Relaxed structures: NiCu3Al

Hydrostatic pressure was applied to NiCu3Al. The atoms and the lattice relaxed at each pressure.

NiCu3Al (I4mm), unstable to distortion according to a learned potential, relaxed in r2SCAN (our DFT code):
{"group": "I4mm", "cell": {"a": 2.944, "c": 13.532}, "sites": [["Al", "2a", 0, 0, 0.8026], ["Cu", "2a", 0, 0, 0.1961], ["Cu", "2a", 0, 0, 0.404], ["Cu", "2a", 0, 0, 0.5971], ["Ni", "2a", 0, 0, 0.0003]]}

NiCu3Al (I4mm), unstable to distortion according to a learned potential, relaxed in SG4 (VASP):
{"group": "I4mm", "cell": {"a": 2.948, "c": 13.474}, "sites": [["Al", "2a", 0, 0, 0.8026], ["Cu", "2a", 0, 0, 0.196], ["Cu", "2a", 0, 0, 0.4041], ["Cu", "2a", 0, 0, 0.597], ["Ni", "2a", 0, 0, 0.0003]]}

NiCu3Al (I4mm), unstable to distortion according to a learned potential, relaxed in HSE06 (our DFT code):
{"group": "I4mm", "cell": {"a": 2.977, "c": 13.596}, "sites": [["Al", "2a", 0, 0, 0.8045], ["Cu", "2a", 0, 0, 0.1967], ["Cu", "2a", 0, 0, 0.4039], ["Cu", "2a", 0, 0, 0.5961], ["Ni", "2a", 0, 0, 0.9988]]}

NiCu3Al (I4mm), at 2.5 GPa, relaxed in r2SCAN (our DFT code):
{"group": "I4mm", "cell": {"a": 2.928, "c": 13.471}, "sites": [["Al", "2a", 0, 0, 0.8025], ["Cu", "2a", 0, 0, 0.1963], ["Cu", "2a", 0, 0, 0.4038], ["Cu", "2a", 0, 0, 0.5972], ["Ni", "2a", 0, 0, 0.0003]]}

NiCu3Al (I4mm), at 2.5 GPa, relaxed in PBEsol (our DFT code):
{"group": "I4mm", "cell": {"a": 2.932, "c": 13.349}, "sites": [["Al", "2a", 0, 0, 0.8024], ["Cu", "2a", 0, 0, 0.1962], ["Cu", "2a", 0, 0, 0.4037], ["Cu", "2a", 0, 0, 0.5972], ["Ni", "2a", 0, 0, 0.0004]]}

NiCu3Al (I4mm), at 2.5 GPa, relaxed in SG4 (VASP):
{"group": "I4mm", "cell": {"a": 2.932, "c": 13.413}, "sites": [["Al", "2a", 0, 0, 0.8024], ["Cu", "2a", 0, 0, 0.1962], ["Cu", "2a", 0, 0, 0.4039], ["Cu", "2a", 0, 0, 0.5971], ["Ni", "2a", 0, 0, 0.0003]]}

NiCu3Al (I4mm), at 2.5 GPa, relaxed in HSE06 (our DFT code):
{"group": "I4mm", "cell": {"a": 2.959, "c": 13.526}, "sites": [["Al", "2a", 0, 0, 0.8043], ["Cu", "2a", 0, 0, 0.1968], ["Cu", "2a", 0, 0, 0.4037], ["Cu", "2a", 0, 0, 0.5963], ["Ni", "2a", 0, 0, 0.999]]}

NiCu3Al (I4mm), at 5 GPa, relaxed in r2SCAN (our DFT code):
{"group": "I4mm", "cell": {"a": 2.914, "c": 13.415}, "sites": [["Al", "2a", 0, 0, 0.8024], ["Cu", "2a", 0, 0, 0.1964], ["Cu", "2a", 0, 0, 0.4036], ["Cu", "2a", 0, 0, 0.5973], ["Ni", "2a", 0, 0, 0.0003]]}

NiCu3Al (I4mm), at 5 GPa, relaxed in PBEsol (our DFT code):
{"group": "I4mm", "cell": {"a": 2.917, "c": 13.297}, "sites": [["Al", "2a", 0, 0, 0.8023], ["Cu", "2a", 0, 0, 0.1963], ["Cu", "2a", 0, 0, 0.4036], ["Cu", "2a", 0, 0, 0.5973], ["Ni", "2a", 0, 0, 0.0004]]}

NiCu3Al (I4mm), at 5 GPa, relaxed in SG4 (VASP):
{"group": "I4mm", "cell": {"a": 2.917, "c": 13.358}, "sites": [["Al", "2a", 0, 0, 0.8024], ["Cu", "2a", 0, 0, 0.1963], ["Cu", "2a", 0, 0, 0.4037], ["Cu", "2a", 0, 0, 0.5972], ["Ni", "2a", 0, 0, 0.0004]]}

NiCu3Al (I4mm), at 5 GPa, relaxed in HSE06 (our DFT code):
{"group": "I4mm", "cell": {"a": 2.942, "c": 13.461}, "sites": [["Al", "2a", 0, 0, 0.8041], ["Cu", "2a", 0, 0, 0.1969], ["Cu", "2a", 0, 0, 0.4035], ["Cu", "2a", 0, 0, 0.5965], ["Ni", "2a", 0, 0, 0.9991]]}

NiCu3Al (I4mm), at 7.5 GPa, relaxed in r2SCAN (our DFT code):
{"group": "I4mm", "cell": {"a": 2.901, "c": 13.363}, "sites": [["Al", "2a", 0, 0, 0.8023], ["Cu", "2a", 0, 0, 0.1965], ["Cu", "2a", 0, 0, 0.4034], ["Cu", "2a", 0, 0, 0.5974], ["Ni", "2a", 0, 0, 0.0004]]}

NiCu3Al (I4mm), at 7.5 GPa, relaxed in PBEsol (our DFT code):
{"group": "I4mm", "cell": {"a": 2.904, "c": 13.248}, "sites": [["Al", "2a", 0, 0, 0.8023], ["Cu", "2a", 0, 0, 0.1965], ["Cu", "2a", 0, 0, 0.4034], ["Cu", "2a", 0, 0, 0.5974], ["Ni", "2a", 0, 0, 0.0005]]}

NiCu3Al (I4mm), at 7.5 GPa, relaxed in SG4 (VASP):
{"group": "I4mm", "cell": {"a": 2.904, "c": 13.305}, "sites": [["Al", "2a", 0, 0, 0.8023], ["Cu", "2a", 0, 0, 0.1964], ["Cu", "2a", 0, 0, 0.4035], ["Cu", "2a", 0, 0, 0.5973], ["Ni", "2a", 0, 0, 0.0004]]}

NiCu3Al (I4mm), at 7.5 GPa, relaxed in HSE06 (our DFT code):
{"group": "I4mm", "cell": {"a": 2.927, "c": 13.4}, "sites": [["Al", "2a", 0, 0, 0.8039], ["Cu", "2a", 0, 0, 0.197], ["Cu", "2a", 0, 0, 0.4033], ["Cu", "2a", 0, 0, 0.5966], ["Ni", "2a", 0, 0, 0.9992]]}
